Relaxed structures: TiTaGe4

Biaxial strain was applied to TiTaGe4 in the (100) plane. Positive strain is tensile. Indices refer to the conventional cell of the ordered crystal (F222). The atoms and the rest of the lattice relaxed, so that the only stress is the imposed one.

TiTaGe4 (F222), -0.5% biaxial strain in the (100) plane, relaxed in PBE (GPAW):
{"group": "F222", "cell": {"a": 5.077, "b": 8.655, "c": 8.832}, "sites": [["Ge", "8f", 0, 0.1664, 0], ["Ge", "8i", 0.25, 0.0881, 0.25], ["Ta", "4b", 0, 0, 0.5], ["Ti", "4d", 0.25, 0.25, 0.75]]}

TiTaGe4 (F222), +0.5% biaxial strain in the (100) plane, relaxed in PBE (GPAW):
{"group": "F222", "cell": {"a": 5.048, "b": 8.742, "c": 8.921}, "sites": [["Ge", "8f", 0, 0.1657, 0], ["Ge", "8i", 0.25, 0.089, 0.25], ["Ta", "4b", 0, 0, 0.5], ["Ti", "4d", 0.25, 0.25, 0.75]]}

TiTaGe4 (F222), +1% biaxial strain in the (100) plane, relaxed in PBE (GPAW):
{"group": "F222", "cell": {"a": 5.034, "b": 8.786, "c": 8.965}, "sites": [["Ge", "8f", 0, 0.1653, 0], ["Ge", "8i", 0.25, 0.0895, 0.25], ["Ta", "4b", 0, 0, 0.5], ["Ti", "4d", 0.25, 0.25, 0.75]]}

TiTaGe4 (F222), +1% biaxial strain in the (100) plane, other dimensions held, relaxed in PBE (GPAW):
{"group": "F222", "cell": {"a": 5.063, "b": 8.786, "c": 8.965}, "sites": [["Ge", "8f", 0, 0.1656, 0], ["Ge", "8i", 0.25, 0.089, 0.25], ["Ta", "4b", 0, 0, 0.5], ["Ti", "4d", 0.25, 0.25, 0.75]]}
